Relaxed structures: Cu3Zn2

Films of Cu3Zn2 with (001) faces were cut to different thicknesses. Each has the bulk's composition, and bare surfaces. Indices refer to the conventional cell of the ordered crystal (Immm). On the cubic axes of the simpler crystal in which Cu and Zn aren't told apart, (001) is of the type {110}. The in-plane lattice was held at the bulk's, and all atoms relaxed.

The (001) surface of Cu3Zn2 (Immm), 6.7 Å film, relaxed in PBE (VASP):
5
Lattice="3.6348 0 0 0 2.6555 0 0 0 18.3208" pbc="T T F"
Cu 0 0 6.605
Zn 1.817 1.328 7.741
Cu 0 0 9.16
Zn 1.817 1.328 10.58
Cu 0 0 11.716

The (001) surface of Cu3Zn2 (Immm), 13.3 Å film, relaxed in PBE (VASP):
10
Lattice="3.6348 0 0 0 2.6555 0 0 0 24.9739" pbc="T T F"
Cu 0 0 6.604
Zn 1.817 1.328 7.714
Cu 0 0 9.18
Zn 1.817 1.328 10.505
Cu 0 0 11.829
Cu 1.817 1.328 13.145
Zn 0 0 14.469
Cu 1.817 1.328 15.794
Zn 0 0 17.26
Cu 1.817 1.328 18.37

The (001) surface of Cu3Zn2 (Immm), 20.0 Å film, relaxed in PBE (VASP):
15
Lattice="3.6348 0 0 0 2.6555 0 0 0 31.6269" pbc="T T F"
Cu 0 0 6.598
Zn 1.817 1.328 7.706
Cu 0 0 9.176
Zn 1.817 1.328 10.501
Cu 0 0 11.821
Cu 1.817 1.328 13.146
Zn 0 0 14.441
Cu 1.817 1.328 15.813
Zn 0 0 17.186
Cu 1.817 1.328 18.481
Cu 0 0 19.806
Zn 1.817 1.328 21.126
Cu 0 0 22.45
Zn 1.817 1.328 23.921
Cu 0 0 25.029
